Relaxed structures: TiRu2IrCo4

One point defect at a time was put into TiRu2IrCo4: Ti vacancy; Co vacancy (site 3 of 3). The perfect cell has 32 atoms. Its lattice was held, and the atoms relaxed.

TiRu2IrCo4 (C2/m), relaxed in r2SCAN:
{"group": "C2/m", "cell": {"a": 8.868, "b": 5.157, "c": 5.13, "beta": 124.47}, "sites": [["Co", "2b", 0, 0.5, 0], ["Co", "2c", 0, 0, 0.5], ["Co", "4f", 0.25, 0.25, 0.5], ["Ir", "2d", 0, 0.5, 0.5], ["Ru", "4e", 0.25, 0.25, 0], ["Ti", "2a", 0, 0, 0]]}

A neutral Ti vacancy in TiRu2IrCo4 (C2/m), 32-atom cell, spin-polarized, relaxed in r2SCAN:
{"group": "C2/m", "cell": {"a": 10.26, "b": 10.313, "c": 8.868, "beta": 124.47}, "sites": [["Co", "2c", 0, 0, 0.5], ["Co", "2d", 0, 0.5, 0.5], ["Co", "4f", 0.25, 0.25, 0.5], ["Co", "4g", 0, 0.2439, 0], ["Co", "4i", 0.2448, 0, 0.0005], ["Co", "8j", 0.2441, 0.1222, 0.2439], ["Co", "8j", 0.2498, 0.1248, 0.7493], ["Ir", "4e", 0.25, 0.25, 0], ["Ir", "4i", 0.2496, 0.5, 0.4998], ["Ru", "8j", 0.0005, 0.375, 0.7501], ["Ru", "8j", 0.0014, 0.1208, 0.7571], ["Ti", "2b", 0, 0.5, 0], ["Ti", "4h", 0, 0.25, 0.5]]}
